Relaxed structures: SrGa4

In SrGa4, a fraction x of the Ga atoms was replaced by Mg. Every composition used one cell of 10 atoms with 8 of these sites, and the atoms and the lattice relaxed.

SrGa4 (Fmmm), relaxed in r2SCAN (our DFT code):
{"group": "Fmmm", "cell": {"a": 6.264, "b": 6.268, "c": 10.673}, "sites": [["Ga", "8f", 0.25, 0.25, 0.25], ["Ga", "8i", 0, 0, 0.3822], ["Sr", "4a", 0, 0, 0]]}

SrGa4 (Fmmm), relaxed in BEEF-vdW (VASP):
{"group": "Fmmm", "cell": {"a": 6.424, "b": 6.427, "c": 10.803}, "sites": [["Ga", "8f", 0.25, 0.25, 0.25], ["Ga", "8i", 0, 0, 0.3816], ["Sr", "4a", 0, 0, 0]]}

SrGa4 (Fmmm), relaxed in HSE12s (our DFT code):
{"group": "Fmmm", "cell": {"a": 6.297, "b": 6.3, "c": 10.784}, "sites": [["Ga", "8f", 0.25, 0.25, 0.25], ["Ga", "8i", 0, 0, 0.3828], ["Sr", "4a", 0, 0, 0]]}

SrGa4 (Fmmm), relaxed in HSE06 (our DFT code):
{"group": "Fmmm", "cell": {"a": 6.292, "b": 6.295, "c": 10.766}, "sites": [["Ga", "8f", 0.25, 0.25, 0.25], ["Ga", "8i", 0, 0, 0.3827], ["Sr", "4a", 0, 0, 0]]}

Sr2MgGa7 (C222), relaxed in PBEsol (our DFT code):
{"group": "C222", "cell": {"a": 6.188, "b": 10.971, "c": 6.188}, "sites": [["Ga", "2a", 0, 0, 0], ["Ga", "2c", 0, 0.5, 0.5], ["Ga", "2d", 0, 0, 0.5], ["Ga", "8l", 0.2467, 0.1358, 0.2564], ["Mg", "2b", 0, 0.5, 0], ["Sr", "4k", 0.25, 0.25, 0.7481]]}

Sr2MgGa7 (C222), relaxed in HSE12s (our DFT code):
{"group": "C222", "cell": {"a": 6.269, "b": 11.119, "c": 6.263}, "sites": [["Ga", "2a", 0, 0, 0], ["Ga", "2c", 0, 0.5, 0.5], ["Ga", "2d", 0, 0, 0.5], ["Ga", "8l", 0.2471, 0.1357, 0.2565], ["Mg", "2b", 0, 0.5, 0], ["Sr", "4k", 0.25, 0.25, 0.7482]]}

Sr2Mg5Ga3 (Amm2), relaxed in PBEsol (our DFT code):
{"group": "Amm2", "cell": {"a": 6.501, "b": 6.46, "c": 11.86}, "sites": [["Ga", "2a", 0, 0, 0.6176], ["Ga", "2b", 0.5, 0, 0.1069], ["Ga", "2b", 0.5, 0, 0.8952], ["Mg", "2a", 0, 0, 0.395], ["Mg", "8f", 0.2617, 0.2415, 0.7435], ["Sr", "2a", 0, 0, 0.0098], ["Sr", "2b", 0.5, 0, 0.5016]]}

Sr2Mg5Ga3 (Amm2), relaxed in BEEF-vdW (VASP):
{"group": "Amm2", "cell": {"a": 6.598, "b": 6.568, "c": 12.051}, "sites": [["Ga", "2a", 0, 0, 0.6167], ["Ga", "2b", 0.5, 0, 0.1091], ["Ga", "2b", 0.5, 0, 0.8948], ["Mg", "2a", 0, 0, 0.3927], ["Mg", "8f", 0.2606, 0.2413, 0.7442], ["Sr", "2a", 0, 0, 0.0086], ["Sr", "2b", 0.5, 0, 0.5013]]}

Sr2Mg5Ga3 (Amm2), relaxed in HSE12s (our DFT code):
{"group": "Amm2", "cell": {"a": 6.609, "b": 6.573, "c": 11.93}, "sites": [["Ga", "2a", 0, 0, 0.6185], ["Ga", "2b", 0.5, 0, 0.1088], ["Ga", "2b", 0.5, 0, 0.8959], ["Mg", "2a", 0, 0, 0.3937], ["Mg", "8f", 0.2629, 0.2398, 0.7429], ["Sr", "2a", 0, 0, 0.0104], ["Sr", "2b", 0.5, 0, 0.5012]]}

Sr2Mg5Ga3 (Amm2), relaxed in HSE06 (our DFT code):
{"group": "Amm2", "cell": {"a": 6.603, "b": 6.57, "c": 11.892}, "sites": [["Ga", "2a", 0, 0, 0.6186], ["Ga", "2b", 0.5, 0, 0.1092], ["Ga", "2b", 0.5, 0, 0.896], ["Mg", "2a", 0, 0, 0.3936], ["Mg", "8f", 0.263, 0.2395, 0.7427], ["Sr", "2a", 0, 0, 0.0105], ["Sr", "2b", 0.5, 0, 0.5011]]}

SrMg3Ga (Cmcm), relaxed in PBEsol (our DFT code):
{"group": "Cmcm", "cell": {"a": 6.442, "b": 12.592, "c": 6.441}, "sites": [["Ga", "4c", 0, 0.361, 0.25], ["Mg", "4c", 0, 0.1486, 0.25], ["Mg", "8e", 0.2358, 0.5, 0], ["Sr", "4c", 0, 0.2447, 0.75]]}

SrMg3Ga (Cmcm), relaxed in HSE12s (our DFT code):
{"group": "Cmcm", "cell": {"a": 6.529, "b": 12.747, "c": 6.523}, "sites": [["Ga", "4c", 0, 0.3609, 0.25], ["Mg", "4c", 0, 0.1479, 0.25], ["Mg", "8e", 0.2347, 0.5, 0], ["Sr", "4c", 0, 0.2443, 0.75]]}

SrMg4 (Fmmm), relaxed in r2SCAN (our DFT code):
{"group": "Fmmm", "cell": {"a": 6.588, "b": 6.595, "c": 13.746}, "sites": [["Mg", "8f", 0.25, 0.25, 0.25], ["Mg", "8i", 0, 0, 0.3927], ["Sr", "4a", 0, 0, 0]]}

SrMg4 (Fmmm), relaxed in PBEsol (our DFT code):
{"group": "Fmmm", "cell": {"a": 6.504, "b": 6.508, "c": 13.769}, "sites": [["Mg", "8f", 0.25, 0.25, 0.25], ["Mg", "8i", 0, 0, 0.3937], ["Sr", "4a", 0, 0, 0]]}

SrMg4 (Fmmm), relaxed in BEEF-vdW (VASP):
{"group": "Fmmm", "cell": {"a": 6.605, "b": 6.615, "c": 13.763}, "sites": [["Mg", "8f", 0.25, 0.25, 0.25], ["Mg", "8i", 0, 0, 0.3928], ["Sr", "4a", 0, 0, 0]]}

SrMg4 (Fmmm), relaxed in HSE12s (our DFT code):
{"group": "Fmmm", "cell": {"a": 6.616, "b": 6.623, "c": 13.809}, "sites": [["Mg", "8f", 0.25, 0.25, 0.25], ["Mg", "8i", 0, 0, 0.3929], ["Sr", "4a", 0, 0, 0]]}

SrMg4 (Fmmm), relaxed in HSE06 (our DFT code):
{"group": "Fmmm", "cell": {"a": 6.607, "b": 6.613, "c": 13.799}, "sites": [["Mg", "8f", 0.25, 0.25, 0.25], ["Mg", "8i", 0, 0, 0.3929], ["Sr", "4a", 0, 0, 0]]}
